Relaxed structures: CaBi2O4

Films of CaBi2O4 with (001) faces were cut to different thicknesses. Each has the bulk's composition, and bare surfaces. Indices refer to the conventional cell of the ordered crystal (C2/m). The in-plane lattice was held at the bulk's, and all atoms relaxed.

CaBi2O4 (C2/m), relaxed in LDA (CP2K):
{"group": "C2/m", "cell": {"a": 11.034, "b": 3.491, "c": 6.554, "beta": 112.29}, "sites": [["Bi", "4i", 0.2104, 0, 0.228], ["Ca", "2c", 0, 0, 0.5], ["O", "4i", 0.1308, 0.5, 0.4497], ["O", "4i", 0.1798, 0, 0.8248]]}

The (001) surface of CaBi2O4 (C2/m), 6.1 Å film, relaxed in LDA (CP2K):
7
Lattice="3.4912 0 0 -1.7456 5.517 0 0 0 16.9512" pbc="T T F"
O 0 2.4 6.523
Bi 1.746 3.681 6.85
O 0 5.136 8.149
Ca 0 1.212 8.476
O 1.746 2.806 8.803
Bi 0 4.26 10.102
O 0 0.024 10.428

The (001) surface of CaBi2O4 (C2/m), 12.2 Å film, relaxed in LDA (CP2K):
14
Lattice="3.4912 0 0 -1.7456 5.517 0 0 0 23.0549" pbc="T T F"
O 0 2.337 6.55
Bi 1.746 3.614 6.903
O 0 5.06 8.208
Ca 0 1.124 8.466
O 1.746 2.706 8.841
Bi 0 4.143 10.179
O 1.746 5.488 10.465
O 0 4.877 12.59
Bi 0 0.706 12.876
O 1.746 2.143 14.214
Ca 0 3.725 14.589
O 1.746 5.306 14.847
Bi 1.746 1.234 16.152
O 0 2.511 16.505

The (001) surface of CaBi2O4 (C2/m), 18.3 Å film, relaxed in LDA (CP2K):
21
Lattice="3.4912 0 0 -1.7456 5.517 0 0 0 29.1586" pbc="T T F"
O 0 2.315 6.559
Bi 1.746 3.592 6.911
O 0 5.043 8.218
Ca 0 1.104 8.481
O 1.746 2.687 8.849
Bi 0 4.122 10.186
O 1.746 5.468 10.485
O 0 4.813 12.614
Bi 0 0.638 12.929
O 1.746 2.066 14.274
Ca 0 3.636 14.579
O 1.746 5.207 14.885
Bi 1.746 1.117 16.23
O 0 2.46 16.545
O 1.746 1.805 18.674
Bi 0 3.151 18.972
O 1.746 4.586 20.309
Ca 1.746 0.652 20.678
O 0 2.23 20.941
Bi 1.746 3.681 22.248
O 0 4.958 22.599
